Relaxed structures: WTa3O8

A uniaxial stress strained WTa3O8 along [100]. Positive strain is tensile. Indices refer to the conventional cell of the ordered crystal (Pmmm). On the tetragonal axes of the simpler crystal in which Ta and W aren't told apart, [100] is of the type <001>. The atoms and the rest of the lattice relaxed, so that the only stress is the imposed one.

WTa3O8 (Pmmm), -1.6% uniaxial strain along [100], relaxed in PBE (VASP):
{"group": "Pmmm", "cell": {"a": 2.8, "b": 7.093, "c": 7.107}, "sites": [["O", "2m", 0, 0.2843, 0], ["O", "2n", 0, 0.217, 0.5], ["O", "2s", 0.5, 0, 0.214], ["O", "2t", 0.5, 0.5, 0.2853], ["Ta", "1a", 0, 0, 0], ["Ta", "1d", 0.5, 0, 0.5], ["Ta", "1f", 0.5, 0.5, 0], ["W", "1g", 0, 0.5, 0.5]]}

WTa3O8 (Pmmm), -0.8% uniaxial strain along [100], relaxed in PBE (VASP):
{"group": "Pmmm", "cell": {"a": 2.823, "b": 7.078, "c": 7.092}, "sites": [["O", "2m", 0, 0.2849, 0], ["O", "2n", 0, 0.216, 0.5], ["O", "2s", 0.5, 0, 0.2134], ["O", "2t", 0.5, 0.5, 0.2858], ["Ta", "1a", 0, 0, 0], ["Ta", "1d", 0.5, 0, 0.5], ["Ta", "1f", 0.5, 0.5, 0], ["W", "1g", 0, 0.5, 0.5]]}

WTa3O8 (Pmmm), +0.8% uniaxial strain along [100], relaxed in PBE (VASP):
{"group": "Pmmm", "cell": {"a": 2.868, "b": 7.046, "c": 7.06}, "sites": [["O", "2m", 0, 0.2864, 0], ["O", "2n", 0, 0.2142, 0.5], ["O", "2s", 0.5, 0, 0.2119], ["O", "2t", 0.5, 0.5, 0.2868], ["Ta", "1a", 0, 0, 0], ["Ta", "1d", 0.5, 0, 0.5], ["Ta", "1f", 0.5, 0.5, 0], ["W", "1g", 0, 0.5, 0.5]]}

WTa3O8 (Pmmm), +1.6% uniaxial strain along [100], relaxed in PBE (VASP):
{"group": "Pmmm", "cell": {"a": 2.891, "b": 7.029, "c": 7.044}, "sites": [["O", "2m", 0, 0.2872, 0], ["O", "2n", 0, 0.2133, 0.5], ["O", "2s", 0.5, 0, 0.211], ["O", "2t", 0.5, 0.5, 0.2873], ["Ta", "1a", 0, 0, 0], ["Ta", "1d", 0.5, 0, 0.5], ["Ta", "1f", 0.5, 0.5, 0], ["W", "1g", 0, 0.5, 0.5]]}

WTa3O8 (Pmmm), +1.6% uniaxial strain along [100], other dimensions held, relaxed in PBE (VASP):
{"group": "Pmmm", "cell": {"a": 2.891, "b": 7.063, "c": 7.076}, "sites": [["O", "2m", 0, 0.287, 0], ["O", "2n", 0, 0.2134, 0.5], ["O", "2s", 0.5, 0, 0.2111], ["O", "2t", 0.5, 0.5, 0.2872], ["Ta", "1a", 0, 0, 0], ["Ta", "1d", 0.5, 0, 0.5], ["Ta", "1f", 0.5, 0.5, 0], ["W", "1g", 0, 0.5, 0.5]]}
